Crystal record: ZrWSb2O2 (Cm)

This crystal was modelled from ZrWP2O2 (Cm; itself made from TaNO by substitution) by replacing P by Sb.

The geometry is from PBE (420 eV cutoff) under symmetry constraints. Single-point runs followed with r2SCAN.

Computing times, on virtual CPUs of a shared Intel Xeon (Granite Rapids) server
Method | k-points | One run
PBE | 9×9×5 | 3 min on 8 CPUs
r2SCAN | 9×9×5 | 8.2 min on 2 CPUs
HSEsol | 5×5×3 | 8.8 min on 6 CPUs
One run is the wall time to compute the 12-atom cell from scratch, at fixed geometry with those k-points, plus any analysis of its bands, orbitals and charges, which differs between methods.

A machine-learned potential finds that this structure, once disturbed, distorts and gains at least 93 meV per atom. The density of states is a broadened average over interpolated bands, and can be 20% or more from the value at the Fermi level itself.

The crystal is monoclinic (Cm). Its primitive cell in POSCAR format:
ZrWSb2O2
1.0
9.7756 -1.8613 0.0712
9.7756 1.8613 0.0712
-2.9244 0 7.3393
O Sb Zr W
4 4 2 2
Direct
0.3108 0.3108 0.4742
0.6727 0.6727 0.4832
0.0809 0.0809 0.2461
0.8899 0.8899 0.7766
0.2491 0.2491 0.831
0.7006 0.7006 0.1102
0.5541 0.5541 0.8641
0.4536 0.4536 0.2949
0.4034 0.4034 0.897
0.7845 0.7845 0.5489
0.5913 0.5913 0.2707
0.3091 0.3091 0.2031

Property | Method and value
Formation energy (eV/atom) | PBE gives −0.996
Volume per atom (Å³) | PBE gives 22.32
Density of states within 0.4 eV of E_F (states/eV per atom) | PBE gives 0.49, r2SCAN gives 0.44

It has no band gap in PBE. The machine-learned potential MACE-MPA-0 has no result, as it relaxes the parent to another structure.